Computed properties of V2PtAuPd12 (I4/mmm)

V2PtAuPd12 was derived from VPtPd6 (P4/mmm) by replacing 50% of the Pt by Ni in an ordered pattern, then replacing Ni by Au.

How was it computed?
r2SCAN: meta-GGA DFT (our DFT code), gave the structure
HSE06: hybrid DFT (our DFT code), at the r2SCAN geometry
PBEsol: plane-wave DFT (VASP), relaxed for itself
PET-OMat-S: machine-learned potential, relaxed for itself

Computing times, on virtual CPUs of a shared AMD EPYC server
Method | k-points | One run
r2SCAN (our DFT code) | 6×6×6 | 1.9 min on 1 CPU
r2SCAN (VASP) | 6×6×6 | not given
PBEsol (VASP) | 6×6×6 | not given
r2SCAN (our DFT code, second run) | 6×6×6 | 74 s on 1 CPU
MS-PBEl (VASP) | 6×6×6 | not given
HSE06 (our DFT code) | 6×6×6 | 49 s on 16 CPUs
HISS (our DFT code) | 6×6×6 | 66 s on 16 CPUs
PET-OMat-S | n/a | under 1 s on 1 CPU
PBEsol+DMFT (w2dynamics) | 6×6×6 | not given
One run is the wall time to compute the 16-atom cell from scratch, at fixed geometry with those k-points, plus any analysis of its bands, orbitals and charges, which differs between methods. DMFT's k-points and times are for primitive cells, which can have fewer atoms, and one run covers its bands and all the iterations of its loop.

HSE06 tends to make a metal's bands too wide and its moments too large, so a GGA is often nearer to measurement. The density of states is a broadened average over interpolated bands, and can be 20% or more from the value at the Fermi level itself.

Where are the atoms?
data_V2PtAuPd12
_symmetry_space_group_name_H-M 'I4/mmm'
_symmetry_Int_Tables_number 139
_cell_length_a 7.881
_cell_length_b 7.881
_cell_length_c 7.614
_cell_angle_alpha 90
_cell_angle_beta 90
_cell_angle_gamma 90
loop_
_atom_site_label
_atom_site_fract_x
_atom_site_fract_y
_atom_site_fract_z
V1 0 0.5 0
Pd1 0.2529 0.2529 0
Pd2 0 0.2598 0.25
Au1 0 0 0
Pt1 0 0 0.5

What is known of its stability?
At 0 K, PET-OMat-S finds no imaginary vibration at the zone centre.

What does the calculation predict?
Formation energy (eV/atom): r2SCAN gives −0.181, PBEsol gives −0.187, PET-OMat-S gives −0.191
Volume per atom (Å³): r2SCAN gives 14.78, PBEsol gives 14.43, PET-OMat-S gives 15.13
Bulk modulus (GPa): PET-OMat-S gives 177
Density of states within 0.4 eV of E_F (states/eV per atom): r2SCAN gives 0.94, HSE06 gives 0.55, PBEsol gives 1.01

It has no band gap in r2SCAN, and the states at the Fermi level are mainly Pd d and V d. It has none in HSE06 or HISS either. Dynamical mean-field theory (PBEsol+DMFT in w2dynamics; U = 5.1 eV and J = 0.7 eV on Pd d; U = 4.9 eV and J = 0.64 eV on V d) describes the paramagnet at 600 K. Such results depend on U and J. The paramagnet is a Fermi liquid. It has a mass enhancement of 1.4 and unscreened d moments of up to 0.8 μB.